Relaxed structures: Hf3S4Se2

The S and Se atoms of Hf3S4Se2 were arranged in different patterns on the sites that they share. All patterns used one cell of 9 atoms with 6 of these sites, and the atoms and the lattice relaxed.

Hf3S4Se2 (P-3m1), P-3m1 order with 33% unlike pairs, relaxed in PBE+D3(BJ) (GPAW):
{"group": "P-3m1", "cell": {"a": 3.643, "c": 17.57}, "sites": [["Hf", "1a", 0, 0, 0], ["Hf", "2c", 0, 0, 0.3388], ["S", "2d", "1/3", "2/3", 0.5806], ["S", "2d", "1/3", "2/3", 0.918], ["Se", "2d", "1/3", "2/3", 0.2454]]}

Hf3S4Se2 (P-3m1), P-3m1 order with 17% unlike pairs, relaxed in PBE+D3(BJ) (GPAW):
{"group": "P-3m1", "cell": {"a": 3.642, "c": 17.563}, "sites": [["Hf", "1a", 0, 0, 0], ["Hf", "2c", 0, 0, 0.3372], ["S", "2d", "1/3", "2/3", 0.255], ["S", "2d", "1/3", "2/3", 0.5808], ["Se", "2d", "1/3", "2/3", 0.9079]]}
